Relaxed structures: FeSi2

In FeSi2, every Fe atom was replaced by Cr, Mo or Ru. Each began in the structure of FeSi2, and the atoms and the lattice relaxed within its symmetry.

FeSi2 (P4/mmm), relaxed in PBEsol (Quantum ESPRESSO):
{"group": "P4/mmm", "cell": {"a": 2.676, "c": 5.106}, "sites": [["Fe", "1a", 0, 0, 0], ["Si", "2h", 0.5, 0.5, 0.2719]]}

FeSi2 (P4/mmm), relaxed in WC (GPAW):
{"group": "P4/mmm", "cell": {"a": 2.691, "c": 5.124}, "sites": [["Fe", "1a", 0, 0, 0], ["Si", "2h", 0.5, 0.5, 0.2725]]}

CrSi2 (P4/mmm), spin-polarized, not the ground state, relaxed in WC (GPAW):
{"group": "P4/mmm", "cell": {"a": 2.738, "c": 5.371}, "sites": [["Cr", "1a", 0, 0, 0], ["Si", "2h", 0.5, 0.5, 0.2818]]}

MoSi2 (P4/mmm), relaxed in PBEsol (Quantum ESPRESSO):
{"group": "P4/mmm", "cell": {"a": 2.994, "c": 5.217}, "sites": [["Mo", "1a", 0, 0, 0], ["Si", "2h", 0.5, 0.5, 0.2749]]}

MoSi2 (P4/mmm), relaxed in WC (GPAW):
{"group": "P4/mmm", "cell": {"a": 2.995, "c": 5.243}, "sites": [["Mo", "1a", 0, 0, 0], ["Si", "2h", 0.5, 0.5, 0.2759]]}

RuSi2 (P4/mmm), relaxed in PBEsol (Quantum ESPRESSO):
{"group": "P4/mmm", "cell": {"a": 2.848, "c": 5.238}, "sites": [["Ru", "1a", 0, 0, 0], ["Si", "2h", 0.5, 0.5, 0.279]]}

RuSi2 (P4/mmm), relaxed in WC (GPAW):
{"group": "P4/mmm", "cell": {"a": 2.857, "c": 5.249}, "sites": [["Ru", "1a", 0, 0, 0], ["Si", "2h", 0.5, 0.5, 0.2794]]}

MoSi2 (P4/mmm), held on the lattice of FeSi2, relaxed in PBEsol (Quantum ESPRESSO):
{"group": "P4/mmm", "cell": {"a": 2.676, "c": 5.106}, "sites": [["Mo", "1a", 0, 0, 0], ["Si", "2h", 0.5, 0.5, 0.2923]]}

MoSi2 (P4/mmm), held on the lattice of FeSi2, relaxed in WC (GPAW):
{"group": "P4/mmm", "cell": {"a": 2.691, "c": 5.124}, "sites": [["Mo", "1a", 0, 0, 0], ["Si", "2h", 0.5, 0.5, 0.2919]]}
